Relaxed structures: Si

The crystal structure of Si was changed from Pm-3m to Im-3m or β-tin. The composition was held, and the atoms and the lattice relaxed within each structure's symmetry.

Si (Im-3m), unstable to distortion according to a learned potential, relaxed in PBEsol (VASP):
{"group": "Im-3m", "cell": {"a": 3.057}, "sites": [["Si", "2a", 0, 0, 0]]}
